Relaxed structures: Mo4SSe3Te4

In Mo4SSe3Te4, one Te atom in 12 (site 4 of 4) was replaced by As, Br or Sb. All runs used one cell of 36 atoms, in which the atoms and the lattice relaxed.

As substituting for Te (site 4 of 4) in Mo4SSe3Te4 (P3m1), 1 in 12, relaxed in r2SCAN+rVV10:
{"group": "P31m", "cell": {"a": 5.889, "c": 26.739}, "sites": [["As", "1a", 0, 0, 0.5656], ["Mo", "1a", 0, 0, 0.378], ["Mo", "1a", 0, 0, 0.879], ["Mo", "2b", "1/3", "2/3", 0.3784], ["Mo", "2b", "1/3", "2/3", 0.8792], ["Mo", "3c", 0, 0.6667, 0.1223], ["Mo", "3c", 0, 0.6757, 0.6283], ["S", "3c", 0, 0.6668, 0.933], ["Se", "1a", 0, 0, 0.6898], ["Se", "2b", "1/3", "2/3", 0.6869], ["Se", "3c", 0, 0.6662, 0.3174], ["Se", "3c", 0, 0.668, 0.4391], ["Te", "1a", 0, 0, 0.0531], ["Te", "1a", 0, 0, 0.1915], ["Te", "2b", "1/3", "2/3", 0.0531], ["Te", "2b", "1/3", "2/3", 0.1915], ["Te", "2b", "1/3", "2/3", 0.5593], ["Te", "3c", 0, 0.6662, 0.8088]]}

As substituting for Te (site 4 of 4) in Mo4SSe3Te4 (P3m1), 1 in 12, relaxed in rVV10:
{"group": "P31m", "cell": {"a": 5.982, "c": 26.855}, "sites": [["As", "1a", 0, 0, 0.5643], ["Mo", "1a", 0, 0, 0.3777], ["Mo", "1a", 0, 0, 0.8798], ["Mo", "2b", "1/3", "2/3", 0.3781], ["Mo", "2b", "1/3", "2/3", 0.88], ["Mo", "3c", 0, 0.6667, 0.1223], ["Mo", "3c", 0, 0.676, 0.628], ["S", "3c", 0, 0.6668, 0.9341], ["Se", "1a", 0, 0, 0.6903], ["Se", "2b", "1/3", "2/3", 0.6874], ["Se", "3c", 0, 0.6662, 0.3163], ["Se", "3c", 0, 0.6682, 0.4396], ["Te", "1a", 0, 0, 0.0522], ["Te", "1a", 0, 0, 0.1924], ["Te", "2b", "1/3", "2/3", 0.0522], ["Te", "2b", "1/3", "2/3", 0.1924], ["Te", "2b", "1/3", "2/3", 0.5582], ["Te", "3c", 0, 0.6662, 0.8086]]}

Br substituting for Te (site 4 of 4) in Mo4SSe3Te4 (P3m1), 1 in 12, relaxed in r2SCAN+rVV10:
{"group": "P31m", "cell": {"a": 5.879, "c": 27.013}, "sites": [["Br", "1a", 0, 0, 0.5618], ["Mo", "1a", 0, 0, 0.3766], ["Mo", "1a", 0, 0, 0.8805], ["Mo", "2b", "1/3", "2/3", 0.3768], ["Mo", "2b", "1/3", "2/3", 0.8806], ["Mo", "3c", 0, 0.6666, 0.124], ["Mo", "3c", 0, 0.6724, 0.6269], ["S", "3c", 0, 0.6668, 0.9345], ["Se", "1a", 0, 0, 0.6876], ["Se", "2b", "1/3", "2/3", 0.6859], ["Se", "3c", 0, 0.6666, 0.3163], ["Se", "3c", 0, 0.6673, 0.437], ["Te", "1a", 0, 0, 0.0553], ["Te", "1a", 0, 0, 0.1924], ["Te", "2b", "1/3", "2/3", 0.0553], ["Te", "2b", "1/3", "2/3", 0.1924], ["Te", "2b", "1/3", "2/3", 0.5572], ["Te", "3c", 0, 0.6665, 0.8112]]}

Br substituting for Te (site 4 of 4) in Mo4SSe3Te4 (P3m1), 1 in 12, relaxed in rVV10:
{"group": "P31m", "cell": {"a": 5.97, "c": 27.104}, "sites": [["Br", "1a", 0, 0, 0.5604], ["Mo", "1a", 0, 0, 0.3765], ["Mo", "1a", 0, 0, 0.881], ["Mo", "2b", "1/3", "2/3", 0.3766], ["Mo", "2b", "1/3", "2/3", 0.881], ["Mo", "3c", 0, 0.6666, 0.1238], ["Mo", "3c", 0, 0.6736, 0.6272], ["S", "3c", 0, 0.6668, 0.9352], ["Se", "1a", 0, 0, 0.689], ["Se", "2b", "1/3", "2/3", 0.687], ["Se", "3c", 0, 0.6667, 0.3152], ["Se", "3c", 0, 0.6672, 0.4377], ["Te", "1a", 0, 0, 0.0542], ["Te", "1a", 0, 0, 0.1931], ["Te", "2b", "1/3", "2/3", 0.0541], ["Te", "2b", "1/3", "2/3", 0.1931], ["Te", "2b", "1/3", "2/3", 0.5565], ["Te", "3c", 0, 0.6665, 0.8106]]}

Sb substituting for Te (site 4 of 4) in Mo4SSe3Te4 (P3m1), 1 in 12, relaxed in r2SCAN+rVV10:
{"group": "P31m", "cell": {"a": 5.902, "c": 26.844}, "sites": [["Mo", "1a", 0, 0, 0.3762], ["Mo", "1a", 0, 0, 0.8794], ["Mo", "2b", "1/3", "2/3", 0.3761], ["Mo", "2b", "1/3", "2/3", 0.8794], ["Mo", "3c", 0, 0.6666, 0.1215], ["Mo", "3c", 0, 0.6696, 0.6324], ["S", "3c", 0, 0.6667, 0.9331], ["Sb", "1a", 0, 0, 0.5598], ["Se", "1a", 0, 0, 0.691], ["Se", "2b", "1/3", "2/3", 0.6906], ["Se", "3c", 0, 0.6667, 0.4368], ["Se", "3c", 0, 0.6668, 0.3157], ["Te", "1a", 0, 0, 0.0527], ["Te", "1a", 0, 0, 0.1903], ["Te", "2b", "1/3", "2/3", 0.0527], ["Te", "2b", "1/3", "2/3", 0.1903], ["Te", "2b", "1/3", "2/3", 0.5627], ["Te", "3c", 0, 0.6666, 0.8095]]}

Sb substituting for Te (site 4 of 4) in Mo4SSe3Te4 (P3m1), 1 in 12, relaxed in rVV10:
{"group": "P31m", "cell": {"a": 5.994, "c": 26.958}, "sites": [["Mo", "1a", 0, 0, 0.3759], ["Mo", "1a", 0, 0, 0.8804], ["Mo", "2b", "1/3", "2/3", 0.3758], ["Mo", "2b", "1/3", "2/3", 0.8804], ["Mo", "3c", 0, 0.6665, 0.1216], ["Mo", "3c", 0, 0.6701, 0.6319], ["S", "3c", 0, 0.6667, 0.9344], ["Sb", "1a", 0, 0, 0.558], ["Se", "1a", 0, 0, 0.6915], ["Se", "2b", "1/3", "2/3", 0.691], ["Se", "3c", 0, 0.6667, 0.3145], ["Se", "3c", 0, 0.6668, 0.4372], ["Te", "1a", 0, 0, 0.052], ["Te", "1a", 0, 0, 0.1913], ["Te", "2b", "1/3", "2/3", 0.0519], ["Te", "2b", "1/3", "2/3", 0.1914], ["Te", "2b", "1/3", "2/3", 0.5614], ["Te", "3c", 0, 0.6666, 0.8095]]}
